Relaxed structures: Cu3TaSe4

In Cu3TaSe4, a fraction x of the Cu atoms was replaced by Ag. Every composition used one cell of 8 atoms with 3 of these sites, and the atoms and the lattice relaxed.

Cu3TaSe4 (P-43m), relaxed in PBEsol (Quantum ESPRESSO):
{"group": "P-43m", "cell": {"a": 5.584}, "sites": [["Cu", "3d", 0, 0, 0.5], ["Se", "4e", 0.2527, 0.2527, 0.2527], ["Ta", "1a", 0, 0, 0]]}
